Monoclinic Cd8S4SeTe3 from first principles

The starting structure is that of Cd2STe (P3m1), with 1/4 of the Te replaced by Se in one ordered arrangement.

Method
Our DFT code relaxed the cell in r2SCAN, with our DFT code's soft PAW datasets, plane waves to 500 eV, Gaussian smearing of 0.02 eV. A copy was also relaxed with PBEsol (our DFT code) and the machine-learned potential PET-MAD-S 1.6.

Computing times, on virtual CPUs of a shared AMD EPYC server
Method | k-points | One run
r2SCAN (our DFT code) | 6×3×2 | 2.3 min on 2 CPUs
r2SCAN (VASP) | 6×3×2 | not given
PBEsol (our DFT code) | 6×3×2 | 2.8 min on 1 CPU
r2SCAN+SOC (our DFT code) | 6×3×2 | 1.9 min on 6 CPUs
HSE06 (VASP) | 3×2×1 | not given
HSE06 (our DFT code) | 3×2×1 | 80 s on 2 CPUs
PET-MAD-S 1.6 | n/a | under 1 s on 1 CPU
One run is the wall time to compute the 16-atom cell from scratch, at fixed geometry with those k-points, plus any analysis of its bands, orbitals and charges, which differs between methods. Semilocal runs correct the energies, forces and stresses of HSE06 (VASP) and HSE06 (our DFT code) for a coarse k-mesh, and a single run's time leaves them out.

The formation energy's elemental references include the S8 molecule.

Properties
Property | r2SCAN | PBEsol | PET-MAD-S 1.6
Formation energy (eV/atom) | −0.678 | −0.495 | −0.685
Bulk modulus (GPa) | n/a | 50 | 48
Shear modulus (GPa) | n/a | 14 | 14

Stability
At 0 K, PBEsol finds no imaginary vibration at the zone centre.

Structure
The crystal is monoclinic (Cm). Its primitive cell in extended XYZ format, in Å:
16
Lattice="0 -4.3616 0 -8.0672 2.1808 -0.0097 -1.0235 -2.1808 -13.3275" pbc="T T T"
S -2.444 -4.362 -12.69
S -4.125 -2.181 -9.292
S -5.873 0 -5.929
S -7.59 -2.181 -2.615
Se -3.943 0 -2.106
Cd -3.637 -2.181 -0.646
Cd -0.184 0 -0.08
Cd -6.358 -2.181 -10.484
Cd -2.954 -4.362 -10.127
Cd -8.129 0 -7.089
Cd -4.694 -2.181 -6.745
Cd -1.827 -4.362 -3.692
Cd -6.332 0 -3.355
Te -6.754 -4.362 -12.155
Te -8.535 -2.181 -8.766
Te -2.232 -2.181 -5.351